Relaxed structures: NiCu6Al7

In NiCu6Al7, every Ni atom was replaced by Co, Pd or Pt. Each began in the structure of NiCu6Al7, and the atoms and the lattice relaxed within its symmetry.

NiCu6Al7 (P2/m), relaxed in PBEsol (our DFT code):
{"group": "P2/m", "cell": {"a": 6.65, "b": 2.859, "c": 9.468, "beta": 99.25}, "sites": [["Al", "1a", 0, 0, 0], ["Al", "2m", 0.147, 0, 0.7065], ["Al", "2m", 0.2753, 0, 0.4317], ["Al", "2m", 0.4228, 0, 0.1432], ["Cu", "2n", 0.1353, 0.5, 0.2152], ["Cu", "2n", 0.2881, 0.5, 0.9246], ["Cu", "2n", 0.4408, 0.5, 0.6415], ["Ni", "1f", 0, 0.5, 0.5]]}

NiCu6Al7 (P2/m), relaxed in BEEF-vdW (VASP):
{"group": "P2/m", "cell": {"a": 6.771, "b": 2.883, "c": 9.668, "beta": 99.71}, "sites": [["Al", "1a", 0, 0, 0], ["Al", "2m", 0.1494, 0, 0.7053], ["Al", "2m", 0.2736, 0, 0.4323], ["Al", "2m", 0.4204, 0, 0.1429], ["Cu", "2n", 0.1326, 0.5, 0.2157], ["Cu", "2n", 0.2889, 0.5, 0.9235], ["Cu", "2n", 0.4439, 0.5, 0.6414], ["Ni", "1f", 0, 0.5, 0.5]]}

NiCu6Al7 (P2/m), relaxed in r2SCAN+rVV10 (our DFT code):
{"group": "P2/m", "cell": {"a": 6.614, "b": 2.868, "c": 9.429, "beta": 98.92}, "sites": [["Al", "1a", 0, 0, 0], ["Al", "2m", 0.1444, 0, 0.7068], ["Al", "2m", 0.2764, 0, 0.4315], ["Al", "2m", 0.4251, 0, 0.1433], ["Cu", "2n", 0.1381, 0.5, 0.2147], ["Cu", "2n", 0.2867, 0.5, 0.9252], ["Cu", "2n", 0.4381, 0.5, 0.6418], ["Ni", "1f", 0, 0.5, 0.5]]}

NiCu6Al7 (P2/m), relaxed in HSE06 (our DFT code):
{"group": "P2/m", "cell": {"a": 6.723, "b": 2.871, "c": 9.559, "beta": 99.75}, "sites": [["Al", "1a", 0, 0, 0], ["Al", "2m", 0.1486, 0, 0.7046], ["Al", "2m", 0.2718, 0, 0.4326], ["Al", "2m", 0.4211, 0, 0.1432], ["Cu", "2n", 0.1332, 0.5, 0.2154], ["Cu", "2n", 0.289, 0.5, 0.9236], ["Cu", "2n", 0.4447, 0.5, 0.6409], ["Ni", "1f", 0, 0.5, 0.5]]}

CoCu6Al7 (P2/m), relaxed in PBEsol (our DFT code):
{"group": "P2/m", "cell": {"a": 6.556, "b": 2.889, "c": 9.445, "beta": 99.29}, "sites": [["Al", "1a", 0, 0, 0], ["Al", "2m", 0.1433, 0, 0.7037], ["Al", "2m", 0.273, 0, 0.4309], ["Al", "2m", 0.4258, 0, 0.1455], ["Co", "1f", 0, 0.5, 0.5], ["Cu", "2n", 0.1356, 0.5, 0.213], ["Cu", "2n", 0.2869, 0.5, 0.9252], ["Cu", "2n", 0.4374, 0.5, 0.6391]]}

CoCu6Al7 (P2/m), relaxed in BEEF-vdW (VASP):
{"group": "P2/m", "cell": {"a": 6.711, "b": 2.902, "c": 9.627, "beta": 99.99}, "sites": [["Al", "1a", 0, 0, 0], ["Al", "2m", 0.1483, 0, 0.7023], ["Al", "2m", 0.2694, 0, 0.4317], ["Al", "2m", 0.4211, 0, 0.1453], ["Co", "1f", 0, 0.5, 0.5], ["Cu", "2n", 0.1301, 0.5, 0.2144], ["Cu", "2n", 0.2893, 0.5, 0.9241], ["Cu", "2n", 0.4436, 0.5, 0.6386]]}

CoCu6Al7 (P2/m), relaxed in r2SCAN+rVV10 (our DFT code):
{"group": "P2/m", "cell": {"a": 6.551, "b": 2.892, "c": 9.38, "beta": 98.83}, "sites": [["Al", "1a", 0, 0, 0], ["Al", "2m", 0.1416, 0, 0.7041], ["Al", "2m", 0.274, 0, 0.4307], ["Al", "2m", 0.4265, 0, 0.1453], ["Co", "1f", 0, 0.5, 0.5], ["Cu", "2n", 0.1372, 0.5, 0.213], ["Cu", "2n", 0.2865, 0.5, 0.9253], ["Cu", "2n", 0.4353, 0.5, 0.6397]]}

CoCu6Al7 (P2/m), relaxed in HSE06 (our DFT code):
{"group": "P2/m", "cell": {"a": 6.601, "b": 2.91, "c": 9.494, "beta": 99.2}, "sites": [["Al", "1a", 0, 0, 0], ["Al", "2m", 0.1405, 0, 0.7012], ["Al", "2m", 0.27, 0, 0.4316], ["Al", "2m", 0.4276, 0, 0.146], ["Co", "1f", 0, 0.5, 0.5], ["Cu", "2n", 0.1374, 0.5, 0.2118], ["Cu", "2n", 0.2861, 0.5, 0.9249], ["Cu", "2n", 0.438, 0.5, 0.6387]]}

PdCu6Al7 (P2/m), relaxed in PBEsol (our DFT code):
{"group": "P2/m", "cell": {"a": 6.696, "b": 2.891, "c": 9.551, "beta": 98.92}, "sites": [["Al", "1a", 0, 0, 0], ["Al", "2m", 0.1453, 0, 0.7218], ["Al", "2m", 0.2896, 0, 0.4239], ["Al", "2m", 0.4338, 0, 0.1478], ["Cu", "2n", 0.1452, 0.5, 0.2086], ["Cu", "2n", 0.2918, 0.5, 0.9357], ["Cu", "2n", 0.426, 0.5, 0.6393], ["Pd", "1f", 0, 0.5, 0.5]]}

PdCu6Al7 (P2/m), relaxed in BEEF-vdW (VASP):
{"group": "P2/m", "cell": {"a": 6.815, "b": 2.917, "c": 9.771, "beta": 99.65}, "sites": [["Al", "1a", 0, 0, 0], ["Al", "2m", 0.1481, 0, 0.7215], ["Al", "2m", 0.2887, 0, 0.4237], ["Al", "2m", 0.4312, 0, 0.1481], ["Cu", "2n", 0.1417, 0.5, 0.2094], ["Cu", "2n", 0.2933, 0.5, 0.9347], ["Cu", "2n", 0.428, 0.5, 0.6393], ["Pd", "1f", 0, 0.5, 0.5]]}

PdCu6Al7 (P2/m), relaxed in r2SCAN+rVV10 (our DFT code):
{"group": "P2/m", "cell": {"a": 6.68, "b": 2.898, "c": 9.495, "beta": 98.47}, "sites": [["Al", "1a", 0, 0, 0], ["Al", "2m", 0.1436, 0, 0.722], ["Al", "2m", 0.2909, 0, 0.4243], ["Al", "2m", 0.4346, 0, 0.1473], ["Cu", "2n", 0.1471, 0.5, 0.2087], ["Cu", "2n", 0.2908, 0.5, 0.9357], ["Cu", "2n", 0.4248, 0.5, 0.6404], ["Pd", "1f", 0, 0.5, 0.5]]}

PdCu6Al7 (P2/m), relaxed in HSE06 (our DFT code):
{"group": "P2/m", "cell": {"a": 6.777, "b": 2.907, "c": 9.628, "beta": 99.47}, "sites": [["Al", "1a", 0, 0, 0], ["Al", "2m", 0.1487, 0, 0.7197], ["Al", "2m", 0.2862, 0, 0.425], ["Al", "2m", 0.4303, 0, 0.1477], ["Cu", "2n", 0.1418, 0.5, 0.2094], ["Cu", "2n", 0.2934, 0.5, 0.9338], ["Cu", "2n", 0.4319, 0.5, 0.6391], ["Pd", "1f", 0, 0.5, 0.5]]}

PtCu6Al7 (P2/m), relaxed in PBEsol (our DFT code):
{"group": "P2/m", "cell": {"a": 6.56, "b": 3.199, "c": 8.834, "beta": 95.42}, "sites": [["Al", "1a", 0, 0, 0], ["Al", "2m", 0.1412, 0, 0.7196], ["Al", "2m", 0.2928, 0, 0.4278], ["Al", "2m", 0.4325, 0, 0.1439], ["Cu", "2n", 0.1513, 0.5, 0.21], ["Cu", "2n", 0.289, 0.5, 0.9308], ["Cu", "2n", 0.426, 0.5, 0.6461], ["Pt", "1f", 0, 0.5, 0.5]]}

PtCu6Al7 (P2/m), relaxed in BEEF-vdW (VASP):
{"group": "P2/m", "cell": {"a": 6.701, "b": 3.257, "c": 8.896, "beta": 94.63}, "sites": [["Al", "1a", 0, 0, 0], ["Al", "2m", 0.1401, 0, 0.7191], ["Al", "2m", 0.292, 0, 0.4277], ["Al", "2m", 0.4341, 0, 0.1441], ["Cu", "2n", 0.1527, 0.5, 0.2097], ["Cu", "2n", 0.2882, 0.5, 0.9306], ["Cu", "2n", 0.4254, 0.5, 0.645], ["Pt", "1f", 0, 0.5, 0.5]]}

PtCu6Al7 (P2/m), relaxed in r2SCAN+rVV10 (our DFT code):
{"group": "P2/m", "cell": {"a": 6.449, "b": 3.195, "c": 8.951, "beta": 97.04}, "sites": [["Al", "1a", 0, 0, 0], ["Al", "2m", 0.1423, 0, 0.7193], ["Al", "2m", 0.2927, 0, 0.4273], ["Al", "2m", 0.431, 0, 0.1435], ["Cu", "2n", 0.1482, 0.5, 0.2095], ["Cu", "2n", 0.2883, 0.5, 0.9305], ["Cu", "2n", 0.4282, 0.5, 0.6464], ["Pt", "1f", 0, 0.5, 0.5]]}

PtCu6Al7 (P2/m), relaxed in MS-B86bl (VASP):
{"group": "P2/m", "cell": {"a": 6.614, "b": 3.175, "c": 8.92, "beta": 95.57}, "sites": [["Al", "1a", 0, 0, 0], ["Al", "2m", 0.1396, 0, 0.7193], ["Al", "2m", 0.2924, 0, 0.4276], ["Al", "2m", 0.4332, 0, 0.1439], ["Cu", "2n", 0.1515, 0.5, 0.2102], ["Cu", "2n", 0.2878, 0.5, 0.9315], ["Cu", "2n", 0.4234, 0.5, 0.6462], ["Pt", "1f", 0, 0.5, 0.5]]}

PtCu6Al7 (P2/m), relaxed in HSE06 (our DFT code):
{"group": "P2/m", "cell": {"a": 6.642, "b": 3.223, "c": 8.88, "beta": 95.05}, "sites": [["Al", "1a", 0, 0, 0], ["Al", "2m", 0.1386, 0, 0.7183], ["Al", "2m", 0.291, 0, 0.4281], ["Al", "2m", 0.4342, 0, 0.1447], ["Cu", "2n", 0.1533, 0.5, 0.2101], ["Cu", "2n", 0.2891, 0.5, 0.9303], ["Cu", "2n", 0.4249, 0.5, 0.6452], ["Pt", "1f", 0, 0.5, 0.5]]}
